Crystal record: Ca2Au6Sb (P-3m1)

The starting structure is a calculated one from the Alexandria database (agm005666350).

How was it computed?
We optimised the atoms and lattice with plane-wave r2SCAN in our DFT code, keeping the symmetry. For comparison we relaxed it with PBEsol (our DFT code) and the machine-learned potential SevenNet-l3i5.

Computing times, on virtual CPUs of a shared AMD EPYC server
Method | k-points | One run
r2SCAN (our DFT code) | 6×6×6 | 63 s on 1 CPU
r2SCAN (VASP) | 6×6×6 | not given
PBEsol (our DFT code) | 6×6×6 | 43 s on 1 CPU
r2SCAN+rVV10 (our DFT code) | 6×6×6 | 32 s on 1 CPU
HSE06 (our DFT code) | 6×6×6 | 45 s on 8 CPUs
HISS (our DFT code) | 6×6×6 | 49 s on 8 CPUs
SevenNet-l3i5 | n/a | under 1 s on 1 CPU
One run is the wall time to compute the 9-atom cell from scratch, at fixed geometry with those k-points, plus any analysis of its bands, orbitals and charges, which differs between methods.

The density of states is a broadened average over interpolated bands, and can be 20% or more from the value at the Fermi level itself.

Where are the atoms?
The crystal is trigonal (P-3m1). Its primitive cell in extended XYZ format, in Å:
9
Lattice="6.4322 0 0 -3.2161 5.5704 0 0 0 5.4729" pbc="T T T"
Ca 3.216 1.857 0.928
Ca 0 3.714 4.545
Sb 0 0 0
Au 1.826 1.054 3.683
Au 1.39 4.516 1.79
Au 4.606 1.054 3.683
Au -1.39 4.516 1.79
Au 3.216 3.462 3.683
Au 0 2.108 1.79

What is known of its stability?
At 0 K, PBEsol finds no imaginary vibration at the zone centre, though SevenNet-l3i5 finds a vibration that is very soft or unstable.

What does the calculation predict?
Property | Method and value
Formation energy (eV/atom) | r2SCAN gives −0.563, PBEsol gives −0.511, SevenNet-l3i5 gives −0.529
Volume per atom (Å³) | r2SCAN gives 21.79, PBEsol gives 21.18, SevenNet-l3i5 gives 22.58
Bulk modulus (GPa) | PBEsol gives 92, SevenNet-l3i5 gives 72
Density of states at E_F (states/eV per atom) | r2SCAN gives 0.29, PBEsol gives 0.30
Shear modulus (GPa) | PBEsol gives 16, SevenNet-l3i5 gives 11
Debye temperature from elasticity (K) | PBEsol gives 139, SevenNet-l3i5 gives 116
Highest phonon at Γ (cm⁻¹) | PBEsol gives 181, SevenNet-l3i5 gives 153

It has no band gap in r2SCAN. It has none in HSE06 or HISS either.